Relaxed structures: SnSi4C5

One point defect at a time was put into SnSi4C5: Sn interstitial; Cu interstitial. The perfect cell has 30 atoms. Its lattice was held, and the atoms relaxed.

A neutral Sn interstitial in SnSi4C5 (R3m), 30-atom cell, relaxed in PBE (VASP):
31
Lattice="0 -5.5311 0 -4.79 2.7655 0 1.5967 -0.9218 -13.1435" pbc="T T T"
C -0.066 -3.628 -13.058
C 1.522 -6.383 -13.039
Si -3.254 -1.762 -12.498
Si -0.08 -1.785 -12.504
Si -1.681 0.96 -12.51
C -0.084 -1.805 -10.652
C -1.721 0.937 -10.655
C -3.272 -1.749 -10.644
Si -0.161 -3.678 -10.096
Si -3.298 -3.568 -10.097
Si -1.627 -0.907 -10.042
C -0.248 -3.729 -8.29
C -3.309 -3.487 -8.293
C -1.57 -0.941 -8.19
Sn -3.318 0.046 -7.939
Sn -1.719 -2.751 -7.181
Sn -0.082 -5.455 -7.146
Sn -3.618 0.275 -5.436
C -2.219 -3.432 -5.199
C 0.174 -5.068 -4.941
C -2.022 -0.757 -4.598
Si -1.376 -4.586 -4.184
Si -3.022 -2.148 -4.192
Si -0.391 -1.263 -4.174
C -0.075 -1.733 -2.379
C -1.587 -4.505 -2.347
C -3.238 -1.869 -2.345
Si -3.225 0.05 -1.887
Si -1.631 -2.698 -1.754
Si -0.037 -5.463 -1.727
C -3.263 0.056 -0.007

A neutral Cu interstitial in SnSi4C5 (R3m), 30-atom cell, relaxed in PBE (VASP):
31
Lattice="0 -5.5311 0 -4.79 2.7655 0 1.5967 -0.9218 -13.1435" pbc="T T T"
Si -3.193 -1.903 -12.578
Si 0 -1.903 -12.571
Si -1.596 0.862 -12.571
C -3.193 -1.903 -10.737
C 0 -1.903 -10.669
C -1.597 0.862 -10.669
Si -0.084 -3.698 -10.065
Si -1.514 -0.933 -10.065
Si -3.194 1.688 -10.065
Cu -3.195 -1.902 -8.796
C -0.041 -3.723 -8.157
C -1.558 -0.958 -8.157
C -3.194 1.739 -8.157
Sn -1.556 -2.849 -7.087
Sn -0.043 -0.084 -7.087
Sn -3.194 -0.01 -7.087
C -1.596 -2.825 -4.918
C -3.192 -0.06 -4.918
C 0.001 -0.06 -4.918
Si -3.193 -1.904 -4.362
Si 0.001 -1.904 -4.353
Si -1.596 0.862 -4.353
C -3.193 -1.903 -2.477
C 0.001 -1.905 -2.472
C -1.595 0.862 -2.472
Si -1.599 -2.824 -1.889
Si -3.191 -0.06 -1.889
Si 0.001 -0.061 -1.889
C -1.599 -2.824 -0.01
C -3.191 -0.059 -0.01
C 0 -0.062 -0.01
